Relaxed structures: TiMoS3Se

A uniaxial stress strained TiMoS3Se along [11-20]. Positive strain is tensile. The atoms and the rest of the lattice relaxed, so that the only stress is the imposed one.

TiMoS3Se (P3m1), relaxed in PBE+D3(BJ) (GPAW):
{"group": "P3m1", "cell": {"a": 3.248, "c": 12.074}, "sites": [["Mo", "1b", "1/3", "2/3", 0.2534], ["S", "1a", 0, 0, 0.1264], ["S", "1a", 0, 0, 0.3802], ["S", "1b", "1/3", "2/3", 0.6181], ["Se", "1b", "1/3", "2/3", 0.8822], ["Ti", "1a", 0, 0, 0.7396]]}

TiMoS3Se (P3m1), -0.5% uniaxial strain along [11-20], relaxed in PBE+D3(BJ) (GPAW):
{"group": "Cm", "cell": {"a": 5.634, "b": 3.233, "c": 12.082, "beta": 90.02}, "sites": [["Mo", "2a", 0, 0, 0.2534], ["S", "2a", 0.0005, 0, 0.6181], ["S", "2a", 0.3329, 0, 0.1264], ["S", "2a", 0.3331, 0, 0.3803], ["Se", "2a", 0.0007, 0, 0.8822], ["Ti", "2a", 0.3327, 0, 0.7396]]}

TiMoS3Se (P3m1), -0.5% uniaxial strain along [11-20], relaxed in LDA (CP2K):
{"group": "Cm", "cell": {"a": 5.588, "b": 3.204, "c": 12.044, "beta": 90.04}, "sites": [["Mo", "2a", 0.0002, 0, 0.2541], ["S", "2a", 0.0004, 0, 0.6185], ["S", "2a", 0.333, 0, 0.1273], ["S", "2a", 0.3334, 0, 0.3809], ["Se", "2a", 0.0009, 0, 0.8806], ["Ti", "2a", 0.3321, 0, 0.7387]]}

TiMoS3Se (P3m1), -1% uniaxial strain along [11-20], relaxed in PBE+D3(BJ) (GPAW):
{"group": "Cm", "cell": {"a": 5.643, "b": 3.217, "c": 12.092, "beta": 90.05}, "sites": [["Mo", "2a", 0.0001, 0, 0.2535], ["S", "2a", 0.001, 0, 0.618], ["S", "2a", 0.3325, 0, 0.1264], ["S", "2a", 0.333, 0, 0.3804], ["Se", "2a", 0.0015, 0, 0.8823], ["Ti", "2a", 0.3318, 0, 0.7395]]}

TiMoS3Se (P3m1), -1% uniaxial strain along [11-20], relaxed in LDA (CP2K):
{"group": "Cm", "cell": {"a": 5.597, "b": 3.188, "c": 12.06, "beta": 90.09}, "sites": [["Mo", "2a", 0.0006, 0, 0.2541], ["S", "2a", 0.0005, 0, 0.6184], ["S", "2a", 0.3327, 0, 0.1274], ["S", "2a", 0.3336, 0, 0.3809], ["Se", "2a", 0.002, 0, 0.8806], ["Ti", "2a", 0.3306, 0, 0.7386]]}

TiMoS3Se (P3m1), -1.5% uniaxial strain along [11-20], relaxed in PBE+D3(BJ) (GPAW):
{"group": "Cm", "cell": {"a": 5.652, "b": 3.201, "c": 12.107, "beta": 90.09}, "sites": [["Mo", "2a", 0.0003, 0, 0.2535], ["S", "2a", 0.0014, 0, 0.6179], ["S", "2a", 0.3322, 0, 0.1265], ["S", "2a", 0.333, 0, 0.3804], ["Se", "2a", 0.0025, 0, 0.8823], ["Ti", "2a", 0.3306, 0, 0.7394]]}

TiMoS3Se (P3m1), -1.5% uniaxial strain along [11-20], relaxed in LDA (CP2K):
{"group": "Cm", "cell": {"a": 5.606, "b": 3.172, "c": 12.08, "beta": 90.14}, "sites": [["Mo", "2a", 0.0011, 0, 0.2542], ["S", "2a", 0.0005, 0, 0.6183], ["S", "2a", 0.3326, 0, 0.1275], ["S", "2a", 0.334, 0, 0.3809], ["Se", "2a", 0.0028, 0, 0.8806], ["Ti", "2a", 0.3289, 0, 0.7384]]}

TiMoS3Se (P3m1), -1.5% uniaxial strain along [11-20], other dimensions held, relaxed in PBE+D3(BJ) (GPAW):
{"group": "Cm", "cell": {"a": 5.629, "b": 3.201, "c": 12.072, "beta": 90.0}, "sites": [["Mo", "2a", 0.0003, 0, 0.7465], ["S", "2a", 0.0014, 0, 0.3826], ["S", "2a", 0.3327, 0, 0.874], ["S", "2a", 0.3328, 0, 0.6191], ["Se", "2a", 0.0019, 0, 0.1172], ["Ti", "2a", 0.331, 0, 0.2606]]}

TiMoS3Se (P3m1), -1.5% uniaxial strain along [11-20], other dimensions held, relaxed in LDA (CP2K):
{"group": "Cm", "cell": {"a": 5.577, "b": 3.172, "c": 12.033, "beta": 90.0}, "sites": [["Mo", "2a", 0.0009, 0, 0.7458], ["S", "2a", 0.0008, 0, 0.3823], ["S", "2a", "1/3", 0, 0.8732], ["S", "2a", 0.3334, 0, 0.6185], ["Se", "2a", 0.0021, 0, 0.1187], ["Ti", "2a", 0.3295, 0, 0.2615]]}
